Relaxed structures: TiMoRu6

Biaxial strain was applied to TiMoRu6 in the (11-20) plane. Positive strain is tensile. The atoms and the rest of the lattice relaxed, so that the only stress is the imposed one.

TiMoRu6 (P-6m2), -1.6% biaxial strain in the (11-20) plane, relaxed in PBEsol (VASP):
{"group": "Amm2", "cell": {"a": 4.219, "b": 5.542, "c": 9.286}, "sites": [["Mo", "2b", 0.5, 0, 0.3362], ["Ru", "2a", 0, 0, 0.166], ["Ru", "2b", 0.5, 0, 0.8328], ["Ru", "4d", 0, 0.2475, 0.9143], ["Ru", "4e", 0.5, 0.2495, 0.5879], ["Ti", "2a", 0, 0, 0.6606]]}

TiMoRu6 (P-6m2), -0.8% biaxial strain in the (11-20) plane, relaxed in PBEsol (VASP):
{"group": "Amm2", "cell": {"a": 4.254, "b": 5.494, "c": 9.362}, "sites": [["Mo", "2b", 0.5, 0, 0.3348], ["Ru", "2a", 0, 0, 0.1661], ["Ru", "2b", 0.5, 0, 0.8322], ["Ru", "4d", 0, 0.2485, 0.9156], ["Ru", "4e", 0.5, 0.2484, 0.5861], ["Ti", "2a", 0, 0, 0.6635]]}

TiMoRu6 (P-6m2), +0.8% biaxial strain in the (11-20) plane, relaxed in PBEsol (VASP):
{"group": "Amm2", "cell": {"a": 4.322, "b": 5.409, "c": 9.513}, "sites": [["Mo", "2b", 0.5, 0, 0.6684], ["Ru", "2a", 0, 0, 0.8342], ["Ru", "2b", 0.5, 0, 0.1688], ["Ru", "4d", 0, 0.2497, 0.5818], ["Ru", "4e", 0.5, 0.246, 0.4176], ["Ti", "2a", 0, 0, 0.33]]}

TiMoRu6 (P-6m2), +1.6% biaxial strain in the (11-20) plane, relaxed in PBEsol (VASP):
{"group": "Amm2", "cell": {"a": 4.356, "b": 5.368, "c": 9.588}, "sites": [["Mo", "2b", 0.5, 0, 0.6698], ["Ru", "2a", 0, 0, 0.834], ["Ru", "2b", 0.5, 0, 0.1693], ["Ru", "4d", 0, 0.2494, 0.5806], ["Ru", "4e", 0.5, 0.2452, 0.4192], ["Ti", "2a", 0, 0, 0.3273]]}

TiMoRu6 (P-6m2), +1.6% biaxial strain in the (11-20) plane, other dimensions held, relaxed in PBEsol (VASP):
{"group": "Amm2", "cell": {"a": 4.356, "b": 5.449, "c": 9.588}, "sites": [["Mo", "2b", 0.5, 0, 0.6684], ["Ru", "2a", 0, 0, 0.834], ["Ru", "2b", 0.5, 0, 0.1689], ["Ru", "4d", 0, 0.2497, 0.5817], ["Ru", "4e", 0.5, 0.246, 0.4178], ["Ti", "2a", 0, 0, 0.3297]]}
